Relaxed structures: MgGeO3

Biaxial strain was applied to MgGeO3 in the (100) plane. Positive strain is tensile. The atoms and the rest of the lattice relaxed, so that the only stress is the imposed one.

MgGeO3 (Cmcm), -2% biaxial strain in the (100) plane, relaxed in r2SCAN (VASP):
{"group": "Cmcm", "cell": {"a": 2.825, "b": 9.149, "c": 6.793}, "sites": [["Ge", "4a", 0, 0, 0], ["Mg", "4c", 0, 0.2589, 0.75], ["O", "4c", 0, 0.0838, 0.25], ["O", "8f", 0, 0.3669, 0.0601]]}

MgGeO3 (Cmcm), -2% biaxial strain in the (100) plane, relaxed in PBEsol (GPAW):
{"group": "Cmcm", "cell": {"a": 2.839, "b": 9.192, "c": 6.816}, "sites": [["Ge", "4a", 0, 0, 0], ["Mg", "4c", 0, 0.2589, 0.75], ["O", "4c", 0, 0.0843, 0.25], ["O", "8f", 0, 0.3662, 0.0595]]}

MgGeO3 (Cmcm), -1% biaxial strain in the (100) plane, relaxed in r2SCAN (VASP):
{"group": "Cmcm", "cell": {"a": 2.817, "b": 9.242, "c": 6.862}, "sites": [["Ge", "4a", 0, 0, 0], ["Mg", "4c", 0, 0.2592, 0.75], ["O", "4c", 0, 0.0837, 0.25], ["O", "8f", 0, 0.3677, 0.0602]]}

MgGeO3 (Cmcm), -1% biaxial strain in the (100) plane, relaxed in PBEsol (GPAW):
{"group": "Cmcm", "cell": {"a": 2.831, "b": 9.286, "c": 6.885}, "sites": [["Ge", "4a", 0, 0, 0], ["Mg", "4c", 0, 0.2594, 0.75], ["O", "4c", 0, 0.084, 0.25], ["O", "8f", 0, 0.367, 0.0595]]}

MgGeO3 (Cmcm), +1% biaxial strain in the (100) plane, relaxed in r2SCAN (VASP):
{"group": "Cmcm", "cell": {"a": 2.804, "b": 9.429, "c": 7.0}, "sites": [["Ge", "4a", 0, 0, 0], ["Mg", "4c", 0, 0.2601, 0.75], ["O", "4c", 0, 0.0838, 0.25], ["O", "8f", 0, 0.3696, 0.0605]]}

MgGeO3 (Cmcm), +1% biaxial strain in the (100) plane, relaxed in PBEsol (GPAW):
{"group": "Cmcm", "cell": {"a": 2.817, "b": 9.474, "c": 7.024}, "sites": [["Ge", "4a", 0, 0, 0], ["Mg", "4c", 0, 0.2606, 0.75], ["O", "4c", 0, 0.0836, 0.25], ["O", "8f", 0, 0.3688, 0.0595]]}

MgGeO3 (Cmcm), +2% biaxial strain in the (100) plane, relaxed in r2SCAN (VASP):
{"group": "Cmcm", "cell": {"a": 2.799, "b": 9.522, "c": 7.07}, "sites": [["Ge", "4a", 0, 0, 0], ["Mg", "4c", 0, 0.2607, 0.75], ["O", "4c", 0, 0.0841, 0.25], ["O", "8f", 0, 0.3707, 0.0606]]}

MgGeO3 (Cmcm), +2% biaxial strain in the (100) plane, relaxed in PBEsol (GPAW):
{"group": "Cmcm", "cell": {"a": 2.812, "b": 9.568, "c": 7.094}, "sites": [["Ge", "4a", 0, 0, 0], ["Mg", "4c", 0, 0.2614, 0.75], ["O", "4c", 0, 0.0836, 0.25], ["O", "8f", 0, 0.3698, 0.0595]]}

MgGeO3 (Cmcm), +2% biaxial strain in the (100) plane, other dimensions held, relaxed in r2SCAN (VASP):
{"group": "Cmcm", "cell": {"a": 2.81, "b": 9.522, "c": 7.07}, "sites": [["Ge", "4a", 0, 0, 0], ["Mg", "4c", 0, 0.2612, 0.75], ["O", "4c", 0, 0.084, 0.25], ["O", "8f", 0, 0.3707, 0.0603]]}

MgGeO3 (Cmcm), +2% biaxial strain in the (100) plane, other dimensions held, relaxed in PBEsol (GPAW):
{"group": "Cmcm", "cell": {"a": 2.823, "b": 9.568, "c": 7.094}, "sites": [["Ge", "4a", 0, 0, 0], ["Mg", "4c", 0, 0.2618, 0.75], ["O", "4c", 0, 0.0835, 0.25], ["O", "8f", 0, 0.3699, 0.0592]]}
